Relaxed structures: HfZrTiN3

One point defect at a time was put into HfZrTiN3: N vacancy (next to 3 Ti and 3 Zr); N vacancy (next to 3 Hf and 3 Ti); Hf vacancy. The perfect cell has 24 atoms. Its lattice was held, and the atoms relaxed.

A neutral N vacancy (next to 3 Ti and 3 Zr) in HfZrTiN3 (P3m1), 24-atom cell, relaxed in PBE (VASP):
{"group": "P3m1", "cell": {"a": 6.337, "c": 7.711}, "sites": [["Hf", "1a", 0, 0, 0.4896], ["Hf", "3d", 0.5004, 0.0007, 0.4921], ["N", "1b", "1/3", "2/3", 0.3253], ["N", "1c", "2/3", "1/3", 0.6597], ["N", "3d", 0.0004, 0.5002, 0.0155], ["N", "3d", 0.1669, 0.3337, 0.6584], ["N", "3d", 0.331, 0.1655, 0.3254], ["Ti", "1c", "2/3", "1/3", 0.1625], ["Ti", "3d", 0.1747, 0.3493, 0.1706], ["Zr", "1b", "1/3", "2/3", 0.8439], ["Zr", "3d", 0.3379, 0.1689, 0.8392]]}

A neutral N vacancy (next to 3 Hf and 3 Ti) in HfZrTiN3 (P3m1), 24-atom cell, relaxed in PBE (VASP):
{"group": "P3m1", "cell": {"a": 6.337, "c": 7.711}, "sites": [["Hf", "1a", 0, 0, 0.4905], ["Hf", "3d", 0.5016, 0.0032, 0.4935], ["N", "1a", 0, 0, 0.0154], ["N", "1c", "2/3", "1/3", 0.6567], ["N", "3d", 0.0038, 0.5019, 0.0175], ["N", "3d", 0.1663, 0.3326, 0.6607], ["N", "3d", 0.3329, 0.1665, 0.3262], ["Ti", "1c", "2/3", "1/3", 0.165], ["Ti", "3d", 0.1596, 0.3193, 0.1616], ["Zr", "1b", "1/3", "2/3", 0.8444], ["Zr", "3d", 0.335, 0.1675, 0.8409]]}

A neutral Hf vacancy in HfZrTiN3 (P3m1), 24-atom cell, relaxed in PBE (VASP):
{"group": "P3m1", "cell": {"a": 6.337, "c": 7.711}, "sites": [["Hf", "3d", 0.0005, 0.5003, 0.4906], ["N", "1a", 0, 0, 0.0134], ["N", "1b", "1/3", "2/3", 0.3273], ["N", "1c", "2/3", "1/3", 0.6589], ["N", "3d", 0.175, 0.35, 0.6684], ["N", "3d", 0.3454, 0.1727, 0.3212], ["N", "3d", 0.5019, 0.0037, 0.0128], ["Ti", "1c", "2/3", "1/3", 0.1551], ["Ti", "3d", 0.1566, 0.3131, 0.1737], ["Zr", "1b", "1/3", "2/3", 0.8527], ["Zr", "3d", 0.3256, 0.1628, 0.8336]]}
